Relaxed structures: ZrS2

Biaxial strain was applied to ZrS2 in the (0001) plane. Positive strain is tensile. The atoms and the rest of the lattice relaxed, so that the only stress is the imposed one.

ZrS2 (P63mc), relaxed in rev-vdW-DF2 (Quantum ESPRESSO):
{"group": "P6_3mc", "cell": {"a": 3.66, "c": 11.802}, "sites": [["S", "2a", 0, 0, 0.1234], ["S", "2b", "1/3", "2/3", 0.8767], ["Zr", "2b", "1/3", "2/3", 0.4999]]}

ZrS2 (P63mc), relaxed in BEEF-vdW (VASP):
{"group": "P6_3mc", "cell": {"a": 3.695, "c": 12.625}, "sites": [["S", "2a", 0, 0, 0.1147], ["S", "2b", "1/3", "2/3", 0.8853], ["Zr", "2b", "1/3", "2/3", 0.5]]}

ZrS2 (P63mc), relaxed in LDA (SIESTA):
{"group": "P6_3mc", "cell": {"a": 3.595, "c": 11.346}, "sites": [["S", "2a", 0, 0, 0.1281], ["S", "2b", "1/3", "2/3", 0.872], ["Zr", "2b", "1/3", "2/3", 0.4999]]}

ZrS2 (P63mc), -1.5% biaxial strain in the (0001) plane, relaxed in HSE06+D3 (VASP):
{"group": "P6_3mc", "cell": {"a": 3.608, "c": 12.2}, "sites": [["S", "2a", 0, 0, 0.1198], ["S", "2b", "1/3", "2/3", 0.8802], ["Zr", "2b", "1/3", "2/3", 0.5]]}

ZrS2 (P63mc), -1.5% biaxial strain in the (0001) plane, relaxed in rev-vdW-DF2 (Quantum ESPRESSO):
{"group": "P6_3mc", "cell": {"a": 3.605, "c": 11.891}, "sites": [["S", "2a", 0, 0, 0.1247], ["S", "2b", "1/3", "2/3", 0.8754], ["Zr", "2b", "1/3", "2/3", 0.4999]]}

ZrS2 (P63mc), -1.5% biaxial strain in the (0001) plane, relaxed in r2SCAN+D3(BJ) (VASP):
{"group": "P6_3mc", "cell": {"a": 3.618, "c": 11.889}, "sites": [["S", "2a", 0, 0, 0.1232], ["S", "2b", "1/3", "2/3", 0.8768], ["Zr", "2b", "1/3", "2/3", 0.4999]]}

ZrS2 (P63mc), -1.5% biaxial strain in the (0001) plane, relaxed in BEEF-vdW (VASP):
{"group": "P6_3mc", "cell": {"a": 3.64, "c": 12.721}, "sites": [["S", "2a", 0, 0, 0.1158], ["S", "2b", "1/3", "2/3", 0.8842], ["Zr", "2b", "1/3", "2/3", 0.5]]}

ZrS2 (P63mc), -1.5% biaxial strain in the (0001) plane, relaxed in LDA (SIESTA):
{"group": "P6_3mc", "cell": {"a": 3.542, "c": 11.434}, "sites": [["S", "2a", 0, 0, 0.1294], ["S", "2b", "1/3", "2/3", 0.8707], ["Zr", "2b", "1/3", "2/3", 0.4998]]}

ZrS2 (P63mc), -3% biaxial strain in the (0001) plane, relaxed in HSE06+D3 (VASP):
{"group": "P6_3mc", "cell": {"a": 3.553, "c": 12.277}, "sites": [["S", "2a", 0, 0, 0.1211], ["S", "2b", "1/3", "2/3", 0.879], ["Zr", "2b", "1/3", "2/3", 0.5]]}

ZrS2 (P63mc), -3% biaxial strain in the (0001) plane, relaxed in rev-vdW-DF2 (Quantum ESPRESSO):
{"group": "P6_3mc", "cell": {"a": 3.55, "c": 11.972}, "sites": [["S", "2a", 0, 0, 0.1259], ["S", "2b", "1/3", "2/3", 0.8742], ["Zr", "2b", "1/3", "2/3", 0.4999]]}

ZrS2 (P63mc), -3% biaxial strain in the (0001) plane, relaxed in r2SCAN+D3(BJ) (VASP):
{"group": "P6_3mc", "cell": {"a": 3.562, "c": 11.973}, "sites": [["S", "2a", 0, 0, 0.1245], ["S", "2b", "1/3", "2/3", 0.8756], ["Zr", "2b", "1/3", "2/3", 0.4999]]}

ZrS2 (P63mc), -3% biaxial strain in the (0001) plane, relaxed in BEEF-vdW (VASP):
{"group": "P6_3mc", "cell": {"a": 3.584, "c": 12.814}, "sites": [["S", "2a", 0, 0, 0.1169], ["S", "2b", "1/3", "2/3", 0.8831], ["Zr", "2b", "1/3", "2/3", 0.5]]}

ZrS2 (P63mc), -3% biaxial strain in the (0001) plane, relaxed in LDA (SIESTA):
{"group": "P6_3mc", "cell": {"a": 3.488, "c": 11.525}, "sites": [["S", "2a", 0, 0, 0.1306], ["S", "2b", "1/3", "2/3", 0.8695], ["Zr", "2b", "1/3", "2/3", 0.4998]]}

ZrS2 (P63mc), -4.5% biaxial strain in the (0001) plane, relaxed in HSE06+D3 (VASP):
{"group": "P6_3mc", "cell": {"a": 3.498, "c": 12.344}, "sites": [["S", "2a", 0, 0, 0.1224], ["S", "2b", "1/3", "2/3", 0.8777], ["Zr", "2b", "1/3", "2/3", 0.4999]]}

ZrS2 (P63mc), -4.5% biaxial strain in the (0001) plane, relaxed in rev-vdW-DF2 (Quantum ESPRESSO):
{"group": "P6_3mc", "cell": {"a": 3.495, "c": 12.048}, "sites": [["S", "2a", 0, 0, 0.1272], ["S", "2b", "1/3", "2/3", 0.873], ["Zr", "2b", "1/3", "2/3", 0.4999]]}

ZrS2 (P63mc), -4.5% biaxial strain in the (0001) plane, relaxed in r2SCAN+D3(BJ) (VASP):
{"group": "P6_3mc", "cell": {"a": 3.507, "c": 12.051}, "sites": [["S", "2a", 0, 0, 0.1257], ["S", "2b", "1/3", "2/3", 0.8744], ["Zr", "2b", "1/3", "2/3", 0.4999]]}

ZrS2 (P63mc), -4.5% biaxial strain in the (0001) plane, relaxed in BEEF-vdW (VASP):
{"group": "P6_3mc", "cell": {"a": 3.529, "c": 12.904}, "sites": [["S", "2a", 0, 0, 0.118], ["S", "2b", "1/3", "2/3", 0.882], ["Zr", "2b", "1/3", "2/3", 0.5]]}

ZrS2 (P63mc), -4.5% biaxial strain in the (0001) plane, relaxed in LDA (SIESTA):
{"group": "P6_3mc", "cell": {"a": 3.434, "c": 11.601}, "sites": [["S", "2a", 0, 0, 0.132], ["S", "2b", "1/3", "2/3", 0.8683], ["Zr", "2b", "1/3", "2/3", 0.4997]]}

ZrS2 (P63mc), -4.5% biaxial strain in the (0001) plane, other dimensions held, relaxed in HSE06+D3 (VASP):
{"group": "P6_3mc", "cell": {"a": 3.498, "c": 12.098}, "sites": [["S", "2a", 0, 0, 0.1247], ["S", "2b", "1/3", "2/3", 0.8754], ["Zr", "2b", "1/3", "2/3", 0.4999]]}

ZrS2 (P63mc), -4.5% biaxial strain in the (0001) plane, other dimensions held, relaxed in rev-vdW-DF2 (Quantum ESPRESSO):
{"group": "P6_3mc", "cell": {"a": 3.495, "c": 11.801}, "sites": [["S", "2a", 0, 0, 0.1295], ["S", "2b", "1/3", "2/3", 0.8706], ["Zr", "2b", "1/3", "2/3", 0.4998]]}

ZrS2 (P63mc), -4.5% biaxial strain in the (0001) plane, other dimensions held, relaxed in r2SCAN+D3(BJ) (VASP):
{"group": "P6_3mc", "cell": {"a": 3.507, "c": 11.799}, "sites": [["S", "2a", 0, 0, 0.128], ["S", "2b", "1/3", "2/3", 0.8721], ["Zr", "2b", "1/3", "2/3", 0.4999]]}

ZrS2 (P63mc), -4.5% biaxial strain in the (0001) plane, other dimensions held, relaxed in BEEF-vdW (VASP):
{"group": "P6_3mc", "cell": {"a": 3.529, "c": 12.625}, "sites": [["S", "2a", 0, 0, 0.1205], ["S", "2b", "1/3", "2/3", 0.8796], ["Zr", "2b", "1/3", "2/3", 0.4999]]}

ZrS2 (P63mc), -4.5% biaxial strain in the (0001) plane, other dimensions held, relaxed in LDA (SIESTA):
{"group": "P6_3mc", "cell": {"a": 3.434, "c": 11.346}, "sites": [["S", "2a", 0, 0, 0.1345], ["S", "2b", "1/3", "2/3", 0.8658], ["Zr", "2b", "1/3", "2/3", 0.4997]]}
